Relaxed structures: Ni4GeSi3

Biaxial strain was applied to Ni4GeSi3 in the (010) plane. Positive strain is tensile. Indices refer to the conventional cell of the ordered crystal (Pm). The atoms and the rest of the lattice relaxed, so that the only stress is the imposed one.

Ni4GeSi3 (Pm), relaxed in PBE (VASP):
{"group": "Pm", "cell": {"a": 5.207, "b": 3.414, "c": 5.672, "beta": 90.04}, "sites": [["Ge", "1b", 0.3179, 0.5, 0.9123], ["Ni", "1a", 0.5148, 0, 0.6813], ["Ni", "1a", 0.9985, 0, 0.8069], ["Ni", "1b", 0.4941, 0.5, 0.3141], ["Ni", "1b", 0.9881, 0.5, 0.1958], ["Si", "1a", 0.1818, 0, 0.4167], ["Si", "1a", 0.685, 0, 0.0897], ["Si", "1b", 0.8197, 0.5, 0.5831]]}

Ni4GeSi3 (Pm), -1.2% biaxial strain in the (010) plane, relaxed in PBE (VASP):
{"group": "Pm", "cell": {"a": 5.144, "b": 3.463, "c": 5.604, "beta": 90.04}, "sites": [["Ge", "1b", 0.3192, 0.5, 0.9083], ["Ni", "1a", 0.0001, 0, 0.8077], ["Ni", "1a", 0.5155, 0, 0.6808], ["Ni", "1b", 0.4927, 0.5, 0.3147], ["Ni", "1b", 0.9872, 0.5, 0.1951], ["Si", "1a", 0.1805, 0, 0.4127], ["Si", "1a", 0.6841, 0, 0.0938], ["Si", "1b", 0.8208, 0.5, 0.5869]]}

Ni4GeSi3 (Pm), +1.2% biaxial strain in the (010) plane, relaxed in PBE (VASP):
{"group": "Pm", "cell": {"a": 5.269, "b": 3.35, "c": 5.74, "beta": 90.04}, "sites": [["Ge", "1b", 0.3168, 0.5, 0.9166], ["Ni", "1a", 0.5146, 0, 0.6816], ["Ni", "1a", 0.9969, 0, 0.8064], ["Ni", "1b", 0.4953, 0.5, 0.3138], ["Ni", "1b", 0.9889, 0.5, 0.1962], ["Si", "1a", 0.1829, 0, 0.4211], ["Si", "1a", 0.6855, 0, 0.0854], ["Si", "1b", 0.819, 0.5, 0.5788]]}

Ni4GeSi3 (Pm), +2.4% biaxial strain in the (010) plane, relaxed in PBE (VASP):
{"group": "Pm", "cell": {"a": 5.332, "b": 3.276, "c": 5.808, "beta": 90.04}, "sites": [["Ge", "1b", 0.3159, 0.5, 0.921], ["Ni", "1a", 0.5145, 0, 0.6818], ["Ni", "1a", 0.9952, 0, 0.8061], ["Ni", "1b", 0.4964, 0.5, 0.3137], ["Ni", "1b", 0.9896, 0.5, 0.1965], ["Si", "1a", 0.1839, 0, 0.4255], ["Si", "1a", 0.6859, 0, 0.0809], ["Si", "1b", 0.8187, 0.5, 0.5744]]}

Ni4GeSi3 (Pm), +2.4% biaxial strain in the (010) plane, other dimensions held, relaxed in PBE (VASP):
{"group": "Pm", "cell": {"a": 5.332, "b": 3.414, "c": 5.808, "beta": 90.04}, "sites": [["Ge", "1b", 0.3149, 0.5, 0.916], ["Ni", "1a", 0.5132, 0, 0.6829], ["Ni", "1a", 0.995, 0, 0.8039], ["Ni", "1b", 0.4972, 0.5, 0.3121], ["Ni", "1b", 0.9902, 0.5, 0.1988], ["Si", "1a", 0.1849, 0, 0.4206], ["Si", "1a", 0.6878, 0, 0.0861], ["Si", "1b", 0.8168, 0.5, 0.5795]]}
